Trigonal CoRhAl4 from first principles

CoRhAl4 was built from CoCuAl4 (R-3m; itself made from PtAl2 by substitution) by replacing Cu by Rh.

Structure relaxed by PBE in the program VASP. Relaxed separately: the machine-learned potential PET-OMat-S.

Computing times, on virtual CPUs of a shared server
Method | k-points | One run
PBE (VASP) | 11×11×11 | 2.8 min on 1 CPU
SCAN (VASP) | 11×11×11 | 10 min on 2 CPUs
PET-OMat-S | n/a | under 1 s on 1 CPU
One run is the wall time to compute the 6-atom cell from scratch, at fixed geometry with those k-points, plus any analysis of its bands, orbitals and charges, which differs between methods.

The density of states is a broadened average over interpolated bands, and can be 20% or more from the value at the Fermi level itself. The properties listed below are for a state with no moment on Co.

Method | Formation energy (eV/atom) | Volume per atom (Å³) | Bulk modulus (GPa) | Density of states at E_F (states/eV per atom)
PBE | −0.492 | 15.94 | n/a | 0.50
PET-OMat-S | −0.491 | 16.00 | 117 | n/a

It has no band gap in PBE, and the states at the Fermi level are mainly Co d and Rh d.

At 0 K, PET-OMat-S finds no imaginary vibration in a supercell of 24 atoms.

{"space_group": "R-3m (No. 166, hexagonal axes)", "abc_angstrom": [4.064, 4.064, 20.059], "angles": [90, 90, 120], "sites": [["Al", "6c", 0, 0, 0.3707], ["Al", "6c", 0, 0, 0.12], ["Co", "3a", 0, 0, 0], ["Rh", "3b", 0, 0, 0.5]]}